Relaxed structures: GdVO4

The amount of Si in GdVO4 was varied, by putting it in place of one O atom in cells of 36 and 12 atoms. In each cell the atoms and the lattice relaxed.

GdVO4 (I41/amd), spin-polarized, relaxed in rMS-RPBEl (VASP):
{"group": "I4_1/amd", "origin": 2, "cell": {"a": 7.307, "c": 6.375}, "sites": [["Gd", "4b", 0, 0.25, 0.375], ["O", "16h", 0, 0.068, 0.7027], ["V", "4a", 0, 0.25, 0.875]]}

Si substituting for O in GdVO4 (I41/amd), 4.17% Si, spin-polarized, relaxed in PBEsol (our DFT code):
36
Lattice="0 7.2384 0.1346 7.1283 0 0 -3.5641 -3.7983 -9.7915" pbc="T T T"
V 0 0.086 -9.536
O -1.2 -3.265 -9.435
O 1.2 -3.265 -9.435
O -1.327 0.08 -8.453
O 1.327 0.08 -8.453
Gd 3.564 -0.095 -8.118
V 0 3.662 -7.837
O 3.564 2.228 -7.67
O 3.564 -2.403 -7.61
O 0 2.246 -6.904
O 0 -2.327 -6.819
V 3.564 3.469 -6.455
Gd 0 -0.019 -6.422
O 2.253 -0.115 -6.045
O 4.876 -0.115 -6.045
O 2.258 3.397 -5.334
O 4.87 3.397 -5.334
V 3.564 -0.188 -4.983
Gd 0 3.53 -4.725
O 0 -1.407 -4.283
O 0 1.232 -4.332
O 3.564 5.629 -3.859
O 3.564 1.061 -3.794
Gd 3.564 3.315 -3.285
V 0 -0.078 -3.222
O 1.31 3.519 -2.67
O 5.818 3.519 -2.67
O 1.312 -0.053 -2.11
O 5.816 -0.053 -2.11
Gd 3.564 -0.516 -2.026
V 0 3.629 -1.56
O 3.564 4.614 -1.336
O 0 4.988 -0.504
Si 3.564 1.607 -0.36
O 0 2.354 -0.412
Gd 0 0.086 -0.017

Si substituting for O in GdVO4 (I41/amd), 4.17% Si, spin-polarized, relaxed in r2SCAN (our DFT code):
36
Lattice="0 7.2773 0.1454 7.1455 0 0 -3.5727 -3.8315 -9.8867" pbc="T T T"
V 0 0.06 -9.635
O -1.201 -3.294 -9.529
O 1.201 -3.294 -9.529
O -1.331 0.07 -8.504
O 1.331 0.07 -8.504
Gd 3.573 -0.107 -8.187
V 0 3.688 -7.898
O 3.573 -2.433 -7.661
O 3.573 2.244 -7.726
O 0 2.274 -6.97
O 0 -2.339 -6.894
Gd 0 -0.014 -6.518
V 3.573 3.476 -6.508
O 2.262 -0.127 -6.07
O 4.884 -0.127 -6.07
O 2.267 3.407 -5.391
O 4.879 3.407 -5.391
V 3.573 -0.2 -5.018
Gd 0 3.551 -4.765
O 0 1.235 -4.363
O 0 -1.414 -4.316
O 3.573 5.656 -3.885
O 3.573 1.056 -3.841
V 0 -0.082 -3.265
Gd 3.573 3.321 -3.297
O 1.306 3.535 -2.686
O 5.839 3.535 -2.686
O 1.308 -0.062 -2.152
O 5.838 -0.062 -2.152
Gd 3.573 -0.525 -2.039
V 0 3.642 -1.572
O 3.573 4.63 -1.341
O 0 5.002 -0.523
Si 3.573 1.608 -0.359
O 0 2.365 -0.432
Gd 0 0.084 -0.032

Si substituting for O in GdVO4 (I41/amd), 4.17% Si, spin-polarized, relaxed in HSE06 (our DFT code):
36
Lattice="0 7.286 0.1572 7.152 0 0 -3.576 -3.852 -9.8892" pbc="T T T"
V 0 0.061 -9.626
O -1.201 -3.296 -9.516
O 1.201 -3.296 -9.516
O -1.33 0.036 -8.492
O 1.33 0.036 -8.492
Gd 3.576 -0.11 -8.183
V 0 3.693 -7.884
O 3.576 2.256 -7.719
O 3.576 -2.449 -7.637
O 0 2.277 -6.977
O 0 -2.357 -6.891
Gd 0 -0.026 -6.528
V 3.576 3.473 -6.497
O 2.273 -0.128 -6.059
O 4.879 -0.128 -6.059
O 2.278 3.402 -5.389
O 4.874 3.402 -5.389
V 3.576 -0.205 -5.021
Gd 0 3.541 -4.757
O 0 1.216 -4.351
O 0 -1.419 -4.299
O 3.576 1.039 -3.852
O 3.576 5.67 -3.884
V 0 -0.094 -3.264
Gd 3.576 3.315 -3.289
O 1.299 3.529 -2.673
O 5.853 3.529 -2.673
O 1.301 -0.077 -2.159
O 5.851 -0.077 -2.159
Gd 3.576 -0.534 -2.051
V 0 3.638 -1.569
O 3.576 4.622 -1.339
O 0 4.988 -0.529
Si 3.576 1.607 -0.368
O 0 2.371 -0.438
Gd 0 0.092 -0.039

Si substituting for O in GdVO4 (I41/amd), 12.5% Si, spin-polarized, relaxed in PBEsol (our DFT code) (doubtful: the cells may differ in a second way, such as a distortion that only some of them made, so their differences needn't come from the stated change):
12
Lattice="-3.5914 3.7069 3.3681 3.5574 -3.7307 3.3628 3.4358 3.6064 -3.3977" pbc="T T T"
O 4.566 -0.081 0.255
O 1.868 -0.379 0.895
O 2.132 3.384 1.075
Gd -0.138 3.443 1.494
V 3.509 0.005 1.648
O -0.207 1.196 1.994
Si 1.263 -1.319 2.259
O 2.909 -1.441 2.834
O 3.492 1.241 2.862
Gd 3.22 3.533 3.177
V 0.062 0.428 3.544
O 1.253 0.489 4.872

Si substituting for O in GdVO4 (I41/amd), 12.5% Si, spin-polarized, relaxed in r2SCAN (our DFT code) (doubtful: the cells may differ in a second way, such as a distortion that only some of them made, so their differences needn't come from the stated change):
12
Lattice="-3.6189 3.8126 3.3933 3.5805 -3.8534 3.4014 3.3746 3.6412 -3.4414" pbc="T T T"
O 4.54 -0.279 0.299
O 1.848 -0.393 0.935
O 2.073 3.408 1.075
Gd -0.186 3.484 1.54
V 3.514 -0.034 1.692
O -0.253 1.21 1.996
Si 1.252 -1.344 2.275
O 3.481 1.249 2.819
O 2.901 -1.477 2.86
Gd 3.168 3.602 3.165
V 0.054 0.437 3.547
O 1.255 0.472 4.916

Si substituting for O in GdVO4 (I41/amd), 12.5% Si, spin-polarized, relaxed in rMS-RPBEl (VASP) (doubtful: the cells may differ in a second way, such as a distortion that only some of them made, so their differences needn't come from the stated change):
12
Lattice="-3.6513 3.8686 3.4293 3.5976 -3.9209 3.4336 3.4108 3.7112 -3.4894" pbc="T T T"
O 4.574 -0.279 0.303
O 1.837 -0.422 0.941
O 2.091 3.493 1.076
Gd -0.167 3.53 1.554
V 3.514 -0.027 1.699
O -0.236 1.243 2.025
Si 1.255 -1.381 2.298
O 3.458 1.283 2.819
O 2.931 -1.492 2.883
Gd 3.183 3.673 3.166
V 0.068 0.435 3.58
O 1.267 0.432 4.975

Si substituting for O in GdVO4 (I41/amd), 12.5% Si, spin-polarized, relaxed in HSE06 (our DFT code) (doubtful: the cells may differ in a second way, such as a distortion that only some of them made, so their differences needn't come from the stated change):
12
Lattice="-3.6074 3.8386 3.3872 3.5755 -3.8899 3.4136 3.3607 3.6741 -3.4468" pbc="T T T"
Si 4.594 2.311 -1.164
O 4.52 -0.313 0.33
O 1.826 -0.41 0.946
O 2.073 3.468 1.075
Gd -0.166 3.488 1.548
V 3.481 -0.042 1.698
O -0.223 1.215 1.996
O 3.453 1.252 2.775
O 2.893 -1.474 2.867
Gd 3.159 3.643 3.157
V 0.082 0.455 3.553
O 1.271 0.449 4.921
